Relaxed structures: MgFeC2O6

In MgFeC2O6, one Fe atom in 4 was replaced by Al, Cr or Cd. All runs used one cell of 40 atoms, in which the atoms and the lattice relaxed.

MgFeC2O6 (R-3), spin-polarized, relaxed in r2SCAN:
{"group": "R-3", "cell": {"a": 4.665, "c": 15.03}, "sites": [["C", "6c", 0, 0, 0.2509], ["Fe", "3b", 0, 0, 0.5], ["Mg", "3a", 0, 0, 0], ["O", "18f", 0.0063, 0.7277, 0.7491]]}

MgFeC2O6 (R-3), spin-polarized, relaxed in r2SCAN+rVV10:
{"group": "R-3", "cell": {"a": 4.655, "c": 14.917}, "sites": [["C", "6c", 0, 0, 0.2509], ["Fe", "3b", 0, 0, 0.5], ["Mg", "3a", 0, 0, 0], ["O", "18f", 0.0065, 0.2793, 0.7491]]}

Al substituting for Fe in MgFeC2O6 (R-3), 1 in 4, spin-polarized, relaxed in r2SCAN:
{"group": "R-3", "cell": {"a": 9.268, "c": 15.051}, "sites": [["Al", "3b", 0, 0, 0.5], ["C", "6c", 0, 0, 0.2543], ["C", "18f", 0.0064, 0.4982, 0.2488], ["Fe", "9d", 0, 0.5, 0.5], ["Mg", "3a", 0, 0, 0], ["Mg", "9e", 0, 0.5, 0], ["O", "18f", 0.0022, 0.8626, 0.2544], ["O", "18f", 0.0068, 0.3611, 0.253], ["O", "18f", 0.0282, 0.8435, 0.5743], ["O", "18f", 0.036, 0.2039, 0.0809]]}

Al substituting for Fe in MgFeC2O6 (R-3), 1 in 4, spin-polarized, relaxed in PBEsol:
{"group": "R-3", "cell": {"a": 9.267, "c": 14.924}, "sites": [["Al", "3b", 0, 0, 0.5], ["C", "6c", 0, 0, 0.2526], ["C", "18f", 0.0059, 0.4981, 0.2483], ["Fe", "9d", 0, 0.5, 0.5], ["Mg", "3a", 0, 0, 0], ["Mg", "9e", 0, 0.5, 0], ["O", "18f", 0.0011, 0.8613, 0.2528], ["O", "18f", 0.0057, 0.36, 0.2517], ["O", "18f", 0.0282, 0.8438, 0.5748], ["O", "18f", 0.0349, 0.2033, 0.0811]]}

Al substituting for Fe in MgFeC2O6 (R-3), 1 in 4, spin-polarized, relaxed in r2SCAN+rVV10:
{"group": "R-3", "cell": {"a": 9.246, "c": 14.933}, "sites": [["Al", "3b", 0, 0, 0.5], ["C", "6c", 0, 0, 0.254], ["C", "18f", 0.0062, 0.4983, 0.249], ["Fe", "9d", 0, 0.5, 0.5], ["Mg", "3a", 0, 0, 0], ["Mg", "9e", 0, 0.5, 0], ["O", "18f", 0.0022, 0.8623, 0.2542], ["O", "18f", 0.0067, 0.361, 0.2529], ["O", "18f", 0.0276, 0.843, 0.5746], ["O", "18f", 0.0355, 0.2033, 0.0808]]}

Al substituting for Fe in MgFeC2O6 (R-3), 1 in 4, spin-polarized, relaxed in HSE06:
{"group": "R-3", "cell": {"a": 9.267, "c": 15.203}, "sites": [["Al", "3b", 0, 0, 0.5], ["C", "6c", 0, 0, 0.255], ["C", "18f", 0.007, 0.498, 0.2488], ["Fe", "9d", 0, 0.5, 0.5], ["Mg", "3a", 0, 0, 0], ["Mg", "9e", 0, 0.5, 0], ["O", "18f", 0.002, 0.8632, 0.2555], ["O", "18f", 0.007, 0.3612, 0.2533], ["O", "18f", 0.0295, 0.8445, 0.5738], ["O", "18f", 0.0375, 0.2049, 0.0813]]}

Al substituting for Fe in MgFeC2O6 (R-3), 1 in 4, spin-polarized, relaxed in HSE12:
{"group": "R-3", "cell": {"a": 9.242, "c": 15.156}, "sites": [["Al", "3b", 0, 0, 0.5], ["C", "6c", 0, 0, 0.255], ["C", "18f", 0.007, 0.4981, 0.249], ["Fe", "9d", 0, 0.5, 0.5], ["Mg", "3a", 0, 0, 0], ["Mg", "9e", 0, 0.5, 0], ["O", "18f", 0.002, 0.8632, 0.2555], ["O", "18f", 0.0068, 0.3611, 0.2533], ["O", "18f", 0.0294, 0.8445, 0.5739], ["O", "18f", 0.0372, 0.2047, 0.0814]]}

Cr substituting for Fe in MgFeC2O6 (R-3), 1 in 4, spin-polarized, relaxed in r2SCAN:
{"group": "R-3", "cell": {"a": 9.327, "c": 15.115}, "sites": [["C", "6c", 0, 0, 0.2508], ["C", "18f", 0.0005, 0.5009, 0.7484], ["Cr", "3b", 0, 0, 0.5], ["Fe", "9d", 0, 0.5, 0.5], ["Mg", "3a", 0, 0, 0], ["Mg", "9e", 0, 0.5, 0], ["O", "18f", 0.0014, 0.8629, 0.251], ["O", "18f", 0.0035, 0.363, 0.2509], ["O", "18f", 0.0282, 0.8307, 0.5853], ["O", "18f", 0.0313, 0.1935, 0.0819]]}

Cr substituting for Fe in MgFeC2O6 (R-3), 1 in 4, spin-polarized, relaxed in PBEsol:
{"group": "R-3", "cell": {"a": 9.318, "c": 14.947}, "sites": [["C", "6c", 0, 0, 0.2509], ["C", "18f", 0.0012, 0.4993, 0.2501], ["Cr", "3b", 0, 0, 0.5], ["Fe", "9d", 0, 0.5, 0.5], ["Mg", "3a", 0, 0, 0], ["Mg", "9e", 0, 0.5, 0], ["O", "18f", 0.0016, 0.8623, 0.2511], ["O", "18f", 0.0035, 0.3625, 0.2514], ["O", "18f", 0.0272, 0.8338, 0.5811], ["O", "18f", 0.0307, 0.1964, 0.0822]]}

Cr substituting for Fe in MgFeC2O6 (R-3), 1 in 4, spin-polarized, relaxed in r2SCAN+rVV10:
{"group": "R-3", "cell": {"a": 9.305, "c": 14.996}, "sites": [["C", "6c", 0, 0, 0.2509], ["C", "18f", 0.0004, 0.5009, 0.7485], ["Cr", "3b", 0, 0, 0.5], ["Fe", "9d", 0, 0.5, 0.5], ["Mg", "3a", 0, 0, 0], ["Mg", "9e", 0, 0.5, 0], ["O", "18f", 0.0017, 0.8627, 0.2512], ["O", "18f", 0.0037, 0.3628, 0.251], ["O", "18f", 0.0278, 0.8308, 0.585], ["O", "18f", 0.0311, 0.1934, 0.0819]]}

Cd substituting for Fe in MgFeC2O6 (R-3), 1 in 4, spin-polarized, relaxed in PBEsol:
{"group": "R-3", "cell": {"a": 9.385, "c": 15.143}, "sites": [["C", "6c", 0, 0, 0.2491], ["C", "18f", 0.0049, 0.5002, 0.7475], ["Cd", "3b", 0, 0, 0.5], ["Fe", "9d", 0, 0.5, 0.5], ["Mg", "3a", 0, 0, 0], ["Mg", "9e", 0, 0.5, 0], ["O", "18f", 0.0015, 0.8631, 0.2493], ["O", "18f", 0.0017, 0.3659, 0.2499], ["O", "18f", 0.0262, 0.1894, 0.0827], ["O", "18f", 0.0272, 0.8231, 0.5899]]}

Cd substituting for Fe in MgFeC2O6 (R-3), 1 in 4, spin-polarized, relaxed in r2SCAN+rVV10:
{"group": "R-3", "cell": {"a": 9.362, "c": 15.124}, "sites": [["C", "6c", 0, 0, 0.25], ["C", "18f", 0.0044, 0.4999, 0.747], ["Cd", "3b", 0, 0, 0.5], ["Fe", "9d", 0, 0.5, 0.5], ["Mg", "3a", 0, 0, 0], ["Mg", "9e", 0, 0.5, 0], ["O", "18f", 0.003, 0.864, 0.2501], ["O", "18f", 0.0034, 0.3671, 0.2504], ["O", "18f", 0.0264, 0.822, 0.5901], ["O", "18f", 0.0271, 0.1894, 0.082]]}

Cd substituting for Fe in MgFeC2O6 (R-3), 1 in 4, spin-polarized, relaxed in HSE06:
{"group": "R-3", "cell": {"a": 9.387, "c": 15.398}, "sites": [["C", "6c", 0, 0, 0.2501], ["C", "18f", 0.0041, 0.4996, 0.7468], ["Cd", "3b", 0, 0, 0.5], ["Fe", "9d", 0, 0.5, 0.5], ["Mg", "3a", 0, 0, 0], ["Mg", "9e", 0, 0.5, 0], ["O", "18f", 0.0031, 0.8651, 0.2503], ["O", "18f", 0.0035, 0.3683, 0.2507], ["O", "18f", 0.027, 0.8221, 0.5901], ["O", "18f", 0.0282, 0.1907, 0.0816]]}

Cd substituting for Fe in MgFeC2O6 (R-3), 1 in 4, spin-polarized, relaxed in HSE12:
{"group": "R-3", "cell": {"a": 9.366, "c": 15.355}, "sites": [["C", "6c", 0, 0, 0.2502], ["C", "18f", 0.0041, 0.4996, 0.7468], ["Cd", "3b", 0, 0, 0.5], ["Fe", "9d", 0, 0.5, 0.5], ["Mg", "3a", 0, 0, 0], ["Mg", "9e", 0, 0.5, 0], ["O", "18f", 0.0033, 0.8653, 0.2504], ["O", "18f", 0.0036, 0.3683, 0.2508], ["O", "18f", 0.0271, 0.8221, 0.59], ["O", "18f", 0.0284, 0.1908, 0.0816]]}
